Relaxed structures: BaPdZnSb2

In BaPdZnSb2, one Sb atom in 12 (4-fold site) was replaced by P, Pb or Bi. All runs used one cell of 30 atoms, in which the atoms and the lattice relaxed.

BaPdZnSb2 (Cmme), relaxed in r2SCAN:
{"group": "Cmme", "cell": {"a": 6.79, "b": 6.802, "c": 10.956}, "sites": [["Ba", "4g", 0, 0.25, 0.2531], ["Pd", "4g", 0, 0.25, 0.6183], ["Sb", "4b", 0.25, 0, 0.5], ["Sb", "4g", 0, 0.25, 0.8691], ["Zn", "4a", 0.25, 0, 0]]}

BaPdZnSb2 (Cmme), relaxed in PBEsol:
{"group": "Cmme", "cell": {"a": 6.727, "b": 6.735, "c": 10.768}, "sites": [["Ba", "4g", 0, 0.25, 0.252], ["Pd", "4g", 0, 0.25, 0.6197], ["Sb", "4b", 0.25, 0, 0.5], ["Sb", "4g", 0, 0.25, 0.8686], ["Zn", "4a", 0.25, 0, 0]]}

P substituting for Sb (4-fold site) in BaPdZnSb2 (Cmme), 1 in 12, relaxed in r2SCAN:
{"group": "C222", "cell": {"a": 6.772, "b": 20.286, "c": 10.877}, "sites": [["Ba", "4k", 0.25, 0.25, 0.2532], ["Ba", "8l", 0.2454, 0.0818, 0.7414], ["P", "2d", 0, 0, 0.5], ["Pd", "4k", 0.25, 0.25, 0.6187], ["Pd", "8l", 0.2304, 0.0773, 0.3914], ["Sb", "2c", 0, 0.5, 0.5], ["Sb", "4h", 0, 0.1677, 0.5], ["Sb", "4h", 0, 0.336, 0.5], ["Sb", "4k", 0.25, 0.25, 0.8703], ["Sb", "8l", 0.2498, 0.4173, 0.1346], ["Zn", "2a", 0, 0, 0], ["Zn", "2b", 0, 0.5, 0], ["Zn", "4g", 0, 0.1652, 0], ["Zn", "4g", 0, 0.3345, 0]]}

P substituting for Sb (4-fold site) in BaPdZnSb2 (Cmme), 1 in 12, relaxed in PBEsol:
{"group": "C222", "cell": {"a": 6.704, "b": 20.102, "c": 10.678}, "sites": [["Ba", "4k", 0.25, 0.25, 0.252], ["Ba", "8l", 0.2454, 0.0819, 0.7427], ["P", "2d", 0, 0, 0.5], ["Pd", "4k", 0.25, 0.25, 0.6199], ["Pd", "8l", 0.2305, 0.0772, 0.3892], ["Sb", "2c", 0, 0.5, 0.5], ["Sb", "4h", 0, 0.1676, 0.5], ["Sb", "4h", 0, 0.3361, 0.5], ["Sb", "4k", 0.25, 0.25, 0.8701], ["Sb", "8l", 0.2496, 0.4173, 0.1357], ["Zn", "2a", 0, 0, 0], ["Zn", "2b", 0, 0.5, 0], ["Zn", "4g", 0, 0.165, 0], ["Zn", "4g", 0, 0.3347, 0]]}

P substituting for Sb (4-fold site) in BaPdZnSb2 (Cmme), 1 in 12, relaxed in HSE06:
{"group": "C222", "cell": {"a": 6.723, "b": 20.103, "c": 11.032}, "sites": [["Ba", "4k", 0.25, 0.25, 0.2557], ["Ba", "8l", 0.2458, 0.082, 0.7389], ["P", "2d", 0, 0, 0.5], ["Pd", "4k", 0.25, 0.25, 0.62], ["Pd", "8l", 0.2305, 0.0772, 0.3912], ["Sb", "2c", 0, 0.5, 0.5], ["Sb", "4h", 0, 0.1676, 0.5], ["Sb", "4h", 0, 0.3359, 0.5], ["Sb", "4k", 0.25, 0.25, 0.8678], ["Sb", "8l", 0.2497, 0.4172, 0.137], ["Zn", "2a", 0, 0, 0], ["Zn", "2b", 0, 0.5, 0], ["Zn", "4g", 0, 0.1651, 0], ["Zn", "4g", 0, 0.3345, 0]]}

Pb substituting for Sb (4-fold site) in BaPdZnSb2 (Cmme), 1 in 12, relaxed in r2SCAN:
{"group": "C222", "cell": {"a": 6.782, "b": 20.386, "c": 11.016}, "sites": [["Ba", "4k", 0.25, 0.25, 0.2544], ["Ba", "8l", 0.249, 0.4163, 0.7486], ["Pb", "2d", 0, 0, 0.5], ["Pd", "4k", 0.25, 0.25, 0.6157], ["Pd", "8l", 0.2412, 0.4144, 0.3761], ["Sb", "2c", 0, 0.5, 0.5], ["Sb", "4h", 0, 0.1651, 0.5], ["Sb", "4h", 0, 0.3329, 0.5], ["Sb", "4k", 0.25, 0.25, 0.8675], ["Sb", "8l", 0.2497, 0.0837, 0.1295], ["Zn", "2a", 0, 0, 0], ["Zn", "2b", 0, 0.5, 0], ["Zn", "4g", 0, 0.1676, 0], ["Zn", "4g", 0, 0.3326, 0]]}

Pb substituting for Sb (4-fold site) in BaPdZnSb2 (Cmme), 1 in 12, relaxed in PBEsol:
{"group": "C222", "cell": {"a": 6.716, "b": 20.196, "c": 10.831}, "sites": [["Ba", "4k", 0.25, 0.25, 0.2532], ["Ba", "8l", 0.249, 0.4163, 0.7498], ["Pb", "2d", 0, 0, 0.5], ["Pd", "4k", 0.25, 0.25, 0.618], ["Pd", "8l", 0.2414, 0.4144, 0.3757], ["Sb", "2c", 0, 0.5, 0.5], ["Sb", "4h", 0, 0.1653, 0.5], ["Sb", "4h", 0, 0.3327, 0.5], ["Sb", "4k", 0.25, 0.25, 0.8669], ["Sb", "8l", 0.2496, 0.0837, 0.1301], ["Zn", "2a", 0, 0, 0], ["Zn", "2b", 0, 0.5, 0], ["Zn", "4g", 0, 0.1676, 0], ["Zn", "4g", 0, 0.3326, 0]]}

Pb substituting for Sb (4-fold site) in BaPdZnSb2 (Cmme), 1 in 12, relaxed in HSE06:
{"group": "C222", "cell": {"a": 6.728, "b": 20.214, "c": 11.179}, "sites": [["Ba", "4k", 0.25, 0.25, 0.2566], ["Ba", "8l", 0.2488, 0.4163, 0.7465], ["Pb", "2d", 0, 0, 0.5], ["Pd", "4k", 0.25, 0.25, 0.6163], ["Pd", "8l", 0.2412, 0.414, 0.3744], ["Sb", "2c", 0, 0.5, 0.5], ["Sb", "4h", 0, 0.1654, 0.5], ["Sb", "4h", 0, 0.3331, 0.5], ["Sb", "4k", 0.25, 0.25, 0.8652], ["Sb", "8l", 0.2495, 0.0836, 0.1316], ["Zn", "2a", 0, 0, 0], ["Zn", "2b", 0, 0.5, 0], ["Zn", "4g", 0, 0.1676, 0], ["Zn", "4g", 0, 0.3326, 0]]}

Bi substituting for Sb (4-fold site) in BaPdZnSb2 (Cmme), 1 in 12, relaxed in r2SCAN:
{"group": "C222", "cell": {"a": 6.809, "b": 20.415, "c": 10.99}, "sites": [["Ba", "4k", 0.25, 0.25, 0.2525], ["Ba", "8l", 0.2487, 0.4161, 0.7483], ["Bi", "2d", 0, 0, 0.5], ["Pd", "4k", 0.25, 0.25, 0.6175], ["Pd", "8l", 0.2408, 0.414, 0.3779], ["Sb", "2c", 0, 0.5, 0.5], ["Sb", "4h", 0, 0.1661, 0.5], ["Sb", "4h", 0, 0.332, 0.5], ["Sb", "4k", 0.25, 0.25, 0.8687], ["Sb", "8l", 0.2499, 0.4166, 0.1298], ["Zn", "2a", 0, 0, 0], ["Zn", "2b", 0, 0.5, 0], ["Zn", "4g", 0, 0.1671, 0], ["Zn", "4g", 0, 0.333, 0]]}

Bi substituting for Sb (4-fold site) in BaPdZnSb2 (Cmme), 1 in 12, relaxed in PBEsol:
{"group": "C222", "cell": {"a": 6.743, "b": 20.227, "c": 10.801}, "sites": [["Ba", "4k", 0.25, 0.25, 0.2516], ["Ba", "8l", 0.2485, 0.4161, 0.7497], ["Bi", "2d", 0, 0, 0.5], ["Pd", "4k", 0.25, 0.25, 0.6192], ["Pd", "8l", 0.2414, 0.4141, 0.3769], ["Sb", "2c", 0, 0.5, 0.5], ["Sb", "4h", 0, 0.1661, 0.5], ["Sb", "4h", 0, 0.3321, 0.5], ["Sb", "4k", 0.25, 0.25, 0.8679], ["Sb", "8l", 0.25, 0.0835, 0.1302], ["Zn", "2a", 0, 0, 0], ["Zn", "2b", 0, 0.5, 0], ["Zn", "4g", 0, 0.1672, 0], ["Zn", "4g", 0, 0.3329, 0]]}

Bi substituting for Sb (4-fold site) in BaPdZnSb2 (Cmme), 1 in 12, relaxed in HSE06:
{"group": "C222", "cell": {"a": 6.744, "b": 20.209, "c": 11.185}, "sites": [["Ba", "4k", 0.25, 0.25, 0.2547], ["Ba", "8l", 0.2489, 0.4162, 0.7461], ["Bi", "2d", 0, 0, 0.5], ["Pd", "4k", 0.25, 0.25, 0.6188], ["Pd", "8l", 0.2404, 0.4138, 0.3757], ["Sb", "2c", 0, 0.5, 0.5], ["Sb", "4h", 0, 0.1663, 0.5], ["Sb", "4h", 0, 0.3321, 0.5], ["Sb", "4k", 0.25, 0.25, 0.8663], ["Sb", "8l", 0.25, 0.4166, 0.132], ["Zn", "2a", 0, 0, 0], ["Zn", "2b", 0, 0.5, 0], ["Zn", "4g", 0, 0.1671, 0], ["Zn", "4g", 0, 0.333, 0]]}

Bi substituting for Sb (4-fold site) in BaPdZnSb2 (Cmme), 1 in 12, relaxed in HISS:
{"group": "C222", "cell": {"a": 6.688, "b": 20.041, "c": 11.289}, "sites": [["Ba", "4k", 0.25, 0.25, 0.2542], ["Ba", "8l", 0.2492, 0.4163, 0.7465], ["Bi", "2d", 0, 0, 0.5], ["Pd", "4k", 0.25, 0.25, 0.6208], ["Pd", "8l", 0.2404, 0.4136, 0.3732], ["Sb", "2c", 0, 0.5, 0.5], ["Sb", "4h", 0, 0.1663, 0.5], ["Sb", "4h", 0, 0.3323, 0.5], ["Sb", "4k", 0.25, 0.25, 0.8674], ["Sb", "8l", 0.25, 0.4165, 0.1309], ["Zn", "2a", 0, 0, 0], ["Zn", "2b", 0, 0.5, 0], ["Zn", "4g", 0, 0.1671, 0], ["Zn", "4g", 0, 0.333, 0]]}
